Ge2NbZrO6 (P4/mmm)

This crystal was modelled from Pb2HfZrO6 (P4/mmm; itself made from PbZrO3 by substitution) by replacing Hf by Nb, then replacing Pb by Ge.

How was it computed?
PBEsol: plane-wave DFT (VASP), gave the structure
SevenNet-0: machine-learned potential, relaxed for itself

Computing times, on virtual CPUs of a shared server
Method | k-points | One run
PBEsol (VASP) | 8×8×4 | 3.6 min on 1 CPU
SevenNet-0 | n/a | under 1 s on 1 CPU
One run is the wall time to compute the 10-atom cell from scratch, at fixed geometry with those k-points, plus any analysis of its bands, orbitals and charges, which differs between methods.

A machine-learned potential finds that this structure, once disturbed, distorts and gains at least 251 meV per atom. The density of states is a broadened average over interpolated bands, and can be 20% or more from the value at the Fermi level itself.

What does the calculation predict?
Method | Formation energy (eV/atom) | Volume per atom (Å³) | Density of states at E_F (states/eV per atom)
PBEsol | −1.974 | 13.13 | 0.40
SevenNet-0 | −1.909 | 13.92 | n/a

It has no band gap in PBEsol, and the states at the Fermi level are mainly Ge p and Nb d.

What is known of its stability?
At 0 K, SevenNet-0 finds it unstable, with imaginary vibration at the zone centre (down to 341i cm⁻¹).

Where are the atoms?
The crystal is tetragonal, P4/mmm (No. 123), with a = 4.038 Å, c = 8.052 Å. Its sites are O 2f (0, 1/2, 0), 2g (0, 0, 0.242), 2e (0, 1/2, 1/2); Zr 1b (0, 0, 1/2); Nb 1a (0, 0, 0); Ge 2h (1/2, 1/2, 0.261).